Relaxed structures: CoGa

In CoGa, one Co atom in 16 was replaced by Ca, Sc or Zr. All runs used one cell of 32 atoms, in which the atoms and the lattice relaxed.

Ca substituting for Co in CoGa (Pm-3m), 1 in 16, spin-polarized, relaxed in PBEsol:
{"group": "Fm-3m", "cell": {"a": 11.525}, "sites": [["Ca", "4a", 0, 0, 0], ["Co", "4b", 0, 0, 0.5], ["Co", "8c", 0.25, 0.25, 0.25], ["Co", "24d", 0, 0.25, 0.25], ["Co", "24e", 0, 0, 0.2499], ["Ga", "32f", 0.1233, 0.1233, 0.3767], ["Ga", "32f", 0.1328, 0.1328, 0.1328]]}

Ca substituting for Co in CoGa (Pm-3m), 1 in 16, spin-polarized, relaxed in r2SCAN (doubtful):
{"group": "Fm-3m", "cell": {"a": 11.594}, "sites": [["Ca", "4a", 0, 0, 0], ["Co", "4b", 0, 0, 0.5], ["Co", "8c", 0.25, 0.25, 0.25], ["Co", "24d", 0, 0.25, 0.25], ["Co", "24e", 0, 0, 0.25], ["Ga", "32f", 0.1239, 0.1239, 0.3761], ["Ga", "32f", 0.1335, 0.1335, 0.1335]]}

Sc substituting for Co in CoGa (Pm-3m), 1 in 16, spin-polarized, relaxed in PBEsol:
{"group": "Fm-3m", "cell": {"a": 11.486}, "sites": [["Co", "4b", 0, 0, 0.5], ["Co", "8c", 0.25, 0.25, 0.25], ["Co", "24d", 0, 0.25, 0.25], ["Co", "24e", 0, 0, 0.2456], ["Ga", "32f", 0.1235, 0.1235, 0.3765], ["Ga", "32f", 0.1319, 0.1319, 0.1319], ["Sc", "4a", 0, 0, 0]]}

Sc substituting for Co in CoGa (Pm-3m), 1 in 16, spin-polarized, relaxed in r2SCAN (doubtful):
{"group": "Fm-3m", "cell": {"a": 11.553}, "sites": [["Co", "4b", 0, 0, 0.5], ["Co", "8c", 0.25, 0.25, 0.25], ["Co", "24d", 0, 0.25, 0.25], ["Co", "24e", 0, 0, 0.2455], ["Ga", "32f", 0.1242, 0.1242, 0.3758], ["Ga", "32f", 0.1323, 0.1323, 0.1323], ["Sc", "4a", 0, 0, 0]]}

Zr substituting for Co in CoGa (Pm-3m), 1 in 16, spin-polarized, relaxed in PBEsol:
{"group": "Fm-3m", "cell": {"a": 11.523}, "sites": [["Co", "4b", 0, 0, 0.5], ["Co", "8c", 0.25, 0.25, 0.25], ["Co", "24d", 0, 0.25, 0.25], ["Co", "24e", 0, 0, 0.2442], ["Ga", "32f", 0.1234, 0.1234, 0.3766], ["Ga", "32f", 0.1334, 0.1334, 0.1334], ["Zr", "4a", 0, 0, 0]]}

Zr substituting for Co in CoGa (Pm-3m), 1 in 16, spin-polarized, relaxed in r2SCAN (doubtful):
{"group": "Fm-3m", "cell": {"a": 11.59}, "sites": [["Co", "4b", 0, 0, 0.5], ["Co", "8c", 0.25, 0.25, 0.25], ["Co", "24d", 0, 0.25, 0.25], ["Co", "24e", 0, 0, 0.2437], ["Ga", "32f", 0.124, 0.124, 0.376], ["Ga", "32f", 0.1338, 0.1338, 0.1338], ["Zr", "4a", 0, 0, 0]]}
